Relaxed structures: NiPt

In NiPt, every Pt atom was replaced by Al, Mn, Pd or Au. Each began in the structure of NiPt, and the atoms and the lattice relaxed within its symmetry.

NiMn (P-6m2), relaxed in PBE (GPAW) (doubtful):
{"group": "P-6m2", "cell": {"a": 2.47, "c": 4.065}, "sites": [["Mn", "1d", "1/3", "2/3", 0.5], ["Ni", "1a", 0, 0, 0]]}

NiAu (P-6m2), spin-polarized, relaxed in PBE (GPAW):
{"group": "P-6m2", "cell": {"a": 2.804, "c": 4.373}, "sites": [["Au", "1d", "1/3", "2/3", 0.5], ["Ni", "1a", 0, 0, 0]]}

NiAl (P-6m2), held on the lattice of NiPt, spin-polarized, relaxed in PBE (GPAW):
{"group": "P-6m2", "cell": {"a": 2.721, "c": 4.247}, "sites": [["Al", "1d", "1/3", "2/3", 0.5], ["Ni", "1a", 0, 0, 0]]}
